NaSr2LaSe4 (P2/m)

NaSr2LaSe4 was modelled from NaSr2LaS4 (P2/m) by replacing S by Se.

Structure relaxed by HSE06 in our DFT code. Also run on that structure: the hybrid RS-DDH+SOC (our DFT code). Relaxed separately: r2SCAN (our DFT code) and the machine-learned potential PET-OMAD-S.

Computing times, on virtual CPUs of a shared AMD EPYC server
Method | k-points | One run
HSE06 (our DFT code) | 4×6×4 | 61 s on 4 CPUs
r2SCAN (our DFT code) | 4×6×4 | 68 s on 1 CPU
MS0 (VASP) | 4×6×4 | not given
mBJ (VASP) | 4×6×4 | not given
RS-DDH+SOC (our DFT code) | 2×3×2 | 3 min on 2 CPUs
PET-OMAD-S | n/a | under 1 s on 1 CPU
One run is the wall time to compute the 8-atom cell from scratch, at fixed geometry with those k-points, plus any analysis of its bands, orbitals and charges, which differs between methods. One run of RS-DDH+SOC (our DFT code) leaves out the run for its permittivity.

RS-DDH is a range-separated dielectric-dependent hybrid on PBE, with a quarter of exact exchange within the Thomas-Fermi range and a share 1/ε∞ beyond it. By the cell's electronic permittivity in r2SCAN, 1/ε∞ is 19.6%.

The crystal is monoclinic (P2/m). Its primitive cell in extended XYZ format, in Å:
8
Lattice="7.5185 0 0.0003 0 4.401 0 -2.425 0 7.139" pbc="T T T"
Na 0 0 0
Se 0.084 0 5.427
Se 5.01 0 1.712
Se 1.338 2.2 1.756
Se 3.755 2.2 5.383
Sr -1.212 2.2 3.569
Sr 2.547 0 3.57
La 3.759 2.2 0

Na has 6 Se at 3.04 to 3.12 Å; Sr has 6 Se at 3.08 to 3.16 Å; La has 6 Se at 2.99 to 3.06 Å.

Property | Method and value
Band gap (eV) | HSE06 gives 2.28, r2SCAN gives 1.90, RS-DDH+SOC gives 2.54
Formation energy (eV/atom) | HSE06 gives −2.082, r2SCAN gives −2.178, PET-OMAD-S gives −1.837
Volume per atom (Å³) | HSE06 gives 29.53, r2SCAN gives 29.58, PET-OMAD-S gives 28.83
Bulk modulus (GPa) | PET-OMAD-S gives 39
Harmonic-mean electron mass (m_e) | r2SCAN gives 0.494
Harmonic-mean hole mass (m_e) | r2SCAN gives 0.71
Shear modulus (GPa) | PET-OMAD-S gives 21
Debye temperature from elasticity (K) | PET-OMAD-S gives 227

In HSE06 the gap is direct. mBJ in the program VASP disagrees on the harmonic-mean electron mass, giving 0.927 m_e.

At 0 K, HSE06 finds no imaginary vibration at the zone centre.